Relaxed structures: CsRb2MgBr5

Biaxial strain was applied to CsRb2MgBr5 in the (100) plane. Positive strain is tensile. Indices refer to the conventional cell of the ordered crystal (Immm). The atoms and the rest of the lattice relaxed, so that the only stress is the imposed one.

CsRb2MgBr5 (Immm), relaxed in mBEEF (VASP):
{"group": "Immm", "cell": {"a": 5.311, "b": 8.054, "c": 16.063}, "sites": [["Br", "2d", 0, 0.5, 0], ["Br", "8l", 0, 0.236, 0.3789], ["Cs", "2a", 0, 0, 0], ["Mg", "2c", 0, 0, 0.5], ["Rb", "4j", 0, 0.5, 0.2107]]}

CsRb2MgBr5 (Immm), relaxed in LDA (CP2K):
{"group": "Immm", "cell": {"a": 5.19, "b": 7.609, "c": 15.718}, "sites": [["Br", "2d", 0, 0.5, 0], ["Br", "8l", 0, 0.2463, 0.3777], ["Cs", "2a", 0, 0, 0], ["Mg", "2c", 0, 0, 0.5], ["Rb", "4j", 0, 0.5, 0.2072]]}

CsRb2MgBr5 (Immm), -1.5% biaxial strain in the (100) plane, relaxed in r2SCAN (our DFT code):
{"group": "Immm", "cell": {"a": 5.327, "b": 7.822, "c": 15.783}, "sites": [["Br", "2d", 0, 0.5, 0], ["Br", "8l", 0, 0.2404, 0.3783], ["Cs", "2a", 0, 0, 0], ["Mg", "2c", 0, 0, 0.5], ["Rb", "4j", 0, 0.5, 0.2088]]}

CsRb2MgBr5 (Immm), -1.5% biaxial strain in the (100) plane, relaxed in PBEsol (our DFT code):
{"group": "Immm", "cell": {"a": 5.281, "b": 7.681, "c": 15.642}, "sites": [["Br", "2d", 0, 0.5, 0], ["Br", "8l", 0, 0.2429, 0.3782], ["Cs", "2a", 0, 0, 0], ["Mg", "2c", 0, 0, 0.5], ["Rb", "4j", 0, 0.5, 0.2078]]}

CsRb2MgBr5 (Immm), -1.5% biaxial strain in the (100) plane, relaxed in r2SCAN+D3(BJ) (our DFT code):
{"group": "Immm", "cell": {"a": 5.279, "b": 7.742, "c": 15.682}, "sites": [["Br", "2d", 0, 0.5, 0], ["Br", "8l", 0, 0.242, 0.3779], ["Cs", "2a", 0, 0, 0], ["Mg", "2c", 0, 0, 0.5], ["Rb", "4j", 0, 0.5, 0.2088]]}

CsRb2MgBr5 (Immm), -1.5% biaxial strain in the (100) plane, relaxed in mBEEF (VASP):
{"group": "Immm", "cell": {"a": 5.367, "b": 7.933, "c": 15.822}, "sites": [["Br", "2d", 0, 0.5, 0], ["Br", "8l", 0, 0.2371, 0.3783], ["Cs", "2a", 0, 0, 0], ["Mg", "2c", 0, 0, 0.5], ["Rb", "4j", 0, 0.5, 0.2103]]}

CsRb2MgBr5 (Immm), -1.5% biaxial strain in the (100) plane, relaxed in LDA (CP2K):
{"group": "Immm", "cell": {"a": 5.229, "b": 7.495, "c": 15.482}, "sites": [["Br", "2d", 0, 0.5, 0], ["Br", "8l", 0, 0.2476, 0.3771], ["Cs", "2a", 0, 0, 0], ["Mg", "2c", 0, 0, 0.5], ["Rb", "4j", 0, 0.5, 0.2069]]}

CsRb2MgBr5 (Immm), -0.75% biaxial strain in the (100) plane, relaxed in r2SCAN (our DFT code):
{"group": "Immm", "cell": {"a": 5.304, "b": 7.882, "c": 15.903}, "sites": [["Br", "2d", 0, 0.5, 0], ["Br", "8l", 0, 0.2397, 0.3786], ["Cs", "2a", 0, 0, 0], ["Mg", "2c", 0, 0, 0.5], ["Rb", "4j", 0, 0.5, 0.209]]}

CsRb2MgBr5 (Immm), -0.75% biaxial strain in the (100) plane, relaxed in PBEsol (our DFT code):
{"group": "Immm", "cell": {"a": 5.26, "b": 7.74, "c": 15.761}, "sites": [["Br", "2d", 0, 0.5, 0], ["Br", "8l", 0, 0.2422, 0.3786], ["Cs", "2a", 0, 0, 0], ["Mg", "2c", 0, 0, 0.5], ["Rb", "4j", 0, 0.5, 0.2079]]}

CsRb2MgBr5 (Immm), -0.75% biaxial strain in the (100) plane, relaxed in r2SCAN+D3(BJ) (our DFT code):
{"group": "Immm", "cell": {"a": 5.256, "b": 7.801, "c": 15.801}, "sites": [["Br", "2d", 0, 0.5, 0], ["Br", "8l", 0, 0.2414, 0.3782], ["Cs", "2a", 0, 0, 0], ["Mg", "2c", 0, 0, 0.5], ["Rb", "4j", 0, 0.5, 0.209]]}

CsRb2MgBr5 (Immm), -0.75% biaxial strain in the (100) plane, relaxed in mBEEF (VASP):
{"group": "Immm", "cell": {"a": 5.339, "b": 7.993, "c": 15.943}, "sites": [["Br", "2d", 0, 0.5, 0], ["Br", "8l", 0, 0.2366, 0.3786], ["Cs", "2a", 0, 0, 0], ["Mg", "2c", 0, 0, 0.5], ["Rb", "4j", 0, 0.5, 0.2105]]}

CsRb2MgBr5 (Immm), -0.75% biaxial strain in the (100) plane, relaxed in LDA (CP2K):
{"group": "Immm", "cell": {"a": 5.209, "b": 7.552, "c": 15.6}, "sites": [["Br", "2d", 0, 0.5, 0], ["Br", "8l", 0, 0.247, 0.3774], ["Cs", "2a", 0, 0, 0], ["Mg", "2c", 0, 0, 0.5], ["Rb", "4j", 0, 0.5, 0.2071]]}

CsRb2MgBr5 (Immm), +0.75% biaxial strain in the (100) plane, relaxed in r2SCAN (our DFT code):
{"group": "Immm", "cell": {"a": 5.26, "b": 8.001, "c": 16.144}, "sites": [["Br", "2d", 0, 0.5, 0], ["Br", "8l", 0, 0.2383, 0.3792], ["Cs", "2a", 0, 0, 0], ["Mg", "2c", 0, 0, 0.5], ["Rb", "4j", 0, 0.5, 0.2091]]}

CsRb2MgBr5 (Immm), +0.75% biaxial strain in the (100) plane, relaxed in PBEsol (our DFT code):
{"group": "Immm", "cell": {"a": 5.221, "b": 7.857, "c": 16.0}, "sites": [["Br", "2d", 0, 0.5, 0], ["Br", "8l", 0, 0.2405, 0.3792], ["Cs", "2a", 0, 0, 0], ["Mg", "2c", 0, 0, 0.5], ["Rb", "4j", 0, 0.5, 0.208]]}

CsRb2MgBr5 (Immm), +0.75% biaxial strain in the (100) plane, relaxed in r2SCAN+D3(BJ) (our DFT code):
{"group": "Immm", "cell": {"a": 5.213, "b": 7.919, "c": 16.04}, "sites": [["Br", "2d", 0, 0.5, 0], ["Br", "8l", 0, 0.24, 0.3788], ["Cs", "2a", 0, 0, 0], ["Mg", "2c", 0, 0, 0.5], ["Rb", "4j", 0, 0.5, 0.2093]]}

CsRb2MgBr5 (Immm), +0.75% biaxial strain in the (100) plane, relaxed in mBEEF (VASP):
{"group": "Immm", "cell": {"a": 5.286, "b": 8.114, "c": 16.184}, "sites": [["Br", "2d", 0, 0.5, 0], ["Br", "8l", 0, 0.2354, 0.3791], ["Cs", "2a", 0, 0, 0], ["Mg", "2c", 0, 0, 0.5], ["Rb", "4j", 0, 0.5, 0.2108]]}

CsRb2MgBr5 (Immm), +0.75% biaxial strain in the (100) plane, relaxed in LDA (CP2K):
{"group": "Immm", "cell": {"a": 5.172, "b": 7.666, "c": 15.836}, "sites": [["Br", "2d", 0, 0.5, 0], ["Br", "8l", 0, 0.2455, 0.378], ["Cs", "2a", 0, 0, 0], ["Mg", "2c", 0, 0, 0.5], ["Rb", "4j", 0, 0.5, 0.2074]]}

CsRb2MgBr5 (Immm), +1.5% biaxial strain in the (100) plane, relaxed in r2SCAN (our DFT code):
{"group": "Immm", "cell": {"a": 5.241, "b": 8.061, "c": 16.264}, "sites": [["Br", "2d", 0, 0.5, 0], ["Br", "8l", 0, 0.2375, 0.3795], ["Cs", "2a", 0, 0, 0], ["Mg", "2c", 0, 0, 0.5], ["Rb", "4j", 0, 0.5, 0.2091]]}

CsRb2MgBr5 (Immm), +1.5% biaxial strain in the (100) plane, relaxed in PBEsol (our DFT code):
{"group": "Immm", "cell": {"a": 5.203, "b": 7.915, "c": 16.119}, "sites": [["Br", "2d", 0, 0.5, 0], ["Br", "8l", 0, 0.2397, 0.3795], ["Cs", "2a", 0, 0, 0], ["Mg", "2c", 0, 0, 0.5], ["Rb", "4j", 0, 0.5, 0.2079]]}

CsRb2MgBr5 (Immm), +1.5% biaxial strain in the (100) plane, relaxed in r2SCAN+D3(BJ) (our DFT code):
{"group": "Immm", "cell": {"a": 5.193, "b": 7.978, "c": 16.159}, "sites": [["Br", "2d", 0, 0.5, 0], ["Br", "8l", 0, 0.2393, 0.3791], ["Cs", "2a", 0, 0, 0], ["Mg", "2c", 0, 0, 0.5], ["Rb", "4j", 0, 0.5, 0.2094]]}

CsRb2MgBr5 (Immm), +1.5% biaxial strain in the (100) plane, relaxed in mBEEF (VASP):
{"group": "Immm", "cell": {"a": 5.261, "b": 8.174, "c": 16.304}, "sites": [["Br", "2d", 0, 0.5, 0], ["Br", "8l", 0, 0.2347, 0.3794], ["Cs", "2a", 0, 0, 0], ["Mg", "2c", 0, 0, 0.5], ["Rb", "4j", 0, 0.5, 0.2109]]}

CsRb2MgBr5 (Immm), +1.5% biaxial strain in the (100) plane, relaxed in LDA (CP2K):
{"group": "Immm", "cell": {"a": 5.155, "b": 7.723, "c": 15.954}, "sites": [["Br", "2d", 0, 0.5, 0], ["Br", "8l", 0, 0.2448, 0.3784], ["Cs", "2a", 0, 0, 0], ["Mg", "2c", 0, 0, 0.5], ["Rb", "4j", 0, 0.5, 0.2075]]}

CsRb2MgBr5 (Immm), +1.5% biaxial strain in the (100) plane, other dimensions held, relaxed in r2SCAN (our DFT code):
{"group": "Immm", "cell": {"a": 5.282, "b": 8.061, "c": 16.264}, "sites": [["Br", "2d", 0, 0.5, 0], ["Br", "8l", 0, 0.2371, 0.3796], ["Cs", "2a", 0, 0, 0], ["Mg", "2c", 0, 0, 0.5], ["Rb", "4j", 0, 0.5, 0.2088]]}

CsRb2MgBr5 (Immm), +1.5% biaxial strain in the (100) plane, other dimensions held, relaxed in PBEsol (our DFT code):
{"group": "Immm", "cell": {"a": 5.24, "b": 7.915, "c": 16.119}, "sites": [["Br", "2d", 0, 0.5, 0], ["Br", "8l", 0, 0.2393, 0.3796], ["Cs", "2a", 0, 0, 0], ["Mg", "2c", 0, 0, 0.5], ["Rb", "4j", 0, 0.5, 0.2077]]}

CsRb2MgBr5 (Immm), +1.5% biaxial strain in the (100) plane, other dimensions held, relaxed in r2SCAN+D3(BJ) (our DFT code):
{"group": "Immm", "cell": {"a": 5.234, "b": 7.978, "c": 16.159}, "sites": [["Br", "2d", 0, 0.5, 0], ["Br", "8l", 0, 0.2389, 0.3792], ["Cs", "2a", 0, 0, 0], ["Mg", "2c", 0, 0, 0.5], ["Rb", "4j", 0, 0.5, 0.2092]]}

CsRb2MgBr5 (Immm), +1.5% biaxial strain in the (100) plane, other dimensions held, relaxed in mBEEF (VASP):
{"group": "Immm", "cell": {"a": 5.312, "b": 8.174, "c": 16.304}, "sites": [["Br", "2d", 0, 0.5, 0], ["Br", "8l", 0, 0.2342, 0.3795], ["Cs", "2a", 0, 0, 0], ["Mg", "2c", 0, 0, 0.5], ["Rb", "4j", 0, 0.5, 0.2105]]}

CsRb2MgBr5 (Immm), +1.5% biaxial strain in the (100) plane, other dimensions held, relaxed in LDA (CP2K):
{"group": "Immm", "cell": {"a": 5.191, "b": 7.723, "c": 15.954}, "sites": [["Br", "2d", 0, 0.5, 0], ["Br", "8l", 0, 0.2445, 0.3784], ["Cs", "2a", 0, 0, 0], ["Mg", "2c", 0, 0, 0.5], ["Rb", "4j", 0, 0.5, 0.2073]]}
